Relaxed structures: Zr2Ti2Se5Te3

One point defect at a time was put into Zr2Ti2Se5Te3: Ti vacancy; Zr vacancy (next to 4 Se and 2 Te). The perfect cell has 36 atoms. Its lattice was held, and the atoms relaxed.

Zr2Ti2Se5Te3 (P1), relaxed in rVV10:
36
Lattice="-6.3984 3.7744 -6.5654 6.4243 3.7744 -6.5451 0.013 -7.5488 -6.5552" pbc="T T T"
Te 1.447 -1.897 -15.23
Te 1.446 1.897 -15.232
Se -1.624 0.002 -14.161
Ti 3.312 -1.939 -13.086
Ti -3.1 -1.849 -13.095
Ti -3.099 1.835 -13.096
Te -4.921 -3.771 -12.075
Se 1.744 -3.772 -12.082
Se -4.667 0.003 -12.092
Te 1.491 0.003 -12.065
Se 1.744 3.777 -12.082
Se -1.536 -1.898 -11.013
Se 4.875 -1.876 -11.003
Se -1.536 1.899 -11.013
Se -1.536 5.65 -11.013
Zr 3.337 -3.773 -9.879
Zr -3.074 0.002 -9.889
Zr 3.337 3.776 -9.879
Zr -3.037 -3.773 -9.828
Zr 3.375 0.001 -9.817
Zr -3.037 3.776 -9.828
Te 1.433 -5.652 -8.677
Te 1.434 -1.897 -8.674
Te -4.978 1.877 -8.684
Te 1.433 1.897 -8.677
Se -1.637 0.002 -7.606
Se 4.774 3.777 -7.595
Se -1.658 -3.772 -7.532
Se 4.753 0.003 -7.522
Se -1.658 3.777 -7.532
Ti -3.113 -1.849 -6.54
Ti -3.112 1.835 -6.54
Ti 3.298 1.925 -6.53
Te 1.478 0.003 -5.51
Se -1.549 -1.898 -4.457
Se -1.549 1.899 -4.458

A neutral Ti vacancy in Zr2Ti2Se5Te3 (P1), 36-atom cell, relaxed in rVV10:
35
Lattice="-6.3984 3.7744 -6.5654 6.4243 3.7744 -6.5451 0.013 -7.5488 -6.5552" pbc="T T T"
Te 1.439 -1.917 -15.268
Te 1.435 1.847 -15.322
Se -1.607 0.101 -14.173
Ti -2.987 -1.814 -13.156
Ti 3.307 -1.907 -13.142
Ti -3.129 1.804 -13.002
Te -4.883 -3.796 -12.245
Se 1.73 -3.791 -12.081
Te 1.475 -0.07 -12.059
Se -4.668 0.007 -12.048
Se 1.627 3.507 -12.008
Se -1.539 -1.861 -10.996
Se 4.879 -1.861 -11.041
Se -1.551 1.913 -10.966
Se -1.523 5.698 -11.034
Zr -2.967 -3.86 -9.951
Zr 3.318 3.785 -10.005
Zr 3.36 -3.748 -9.913
Zr -3.049 0.002 -9.755
Zr 3.382 -0.018 -9.802
Zr -2.992 3.831 -9.778
Te 1.435 -5.563 -8.685
Te 1.418 -1.9 -8.656
Te 1.409 1.834 -8.629
Te -4.928 2.053 -8.424
Se -1.697 -3.811 -7.57
Se -1.671 -0.096 -7.578
Se 4.731 3.755 -7.628
Se -1.598 3.979 -7.574
Se 4.721 0.006 -7.5
Ti -3.147 -1.802 -6.554
Ti 3.304 1.968 -6.554
Te 1.463 -0.027 -5.435
Se -1.55 -1.937 -4.463
Se -1.547 1.845 -4.456

A neutral Zr vacancy (next to 4 Se and 2 Te) in Zr2Ti2Se5Te3 (P1), 36-atom cell, relaxed in rVV10:
35
Lattice="-6.3984 3.7744 -6.5654 6.4243 3.7744 -6.5451 0.013 -7.5488 -6.5552" pbc="T T T"
Te 1.379 -1.914 -15.319
Te 1.428 1.914 -15.248
Se -1.623 0.009 -14.098
Ti -2.953 1.802 -13.06
Ti 3.269 -2.03 -13.034
Ti -2.992 -1.732 -13.029
Se 1.695 -3.802 -12.26
Te -4.933 -3.709 -12.136
Te 1.473 -0.047 -12.083
Se 1.707 3.772 -12.134
Se -4.634 0.028 -12.003
Se 4.781 -2.01 -11.073
Se -1.619 5.789 -11.049
Se -1.519 -1.886 -10.912
Se -1.508 1.971 -10.922
Zr 3.261 3.705 -9.907
Zr -3.079 -3.788 -9.817
Zr 3.433 -0.199 -9.842
Zr -3.036 0.064 -9.844
Zr -2.986 3.983 -9.844
Te 1.427 1.735 -8.734
Te -4.957 1.99 -8.71
Te 1.522 -5.363 -8.611
Te 1.533 -2.163 -8.62
Se 4.76 3.765 -7.677
Se -1.639 0.003 -7.554
Se -1.711 -3.783 -7.544
Se 4.762 -0.023 -7.536
Se -1.664 3.809 -7.508
Ti -3.125 -1.884 -6.551
Ti -3.114 1.865 -6.539
Ti 3.304 1.997 -6.471
Te 1.51 -0.013 -5.533
Se -1.599 -1.953 -4.468
Se -1.601 1.875 -4.444
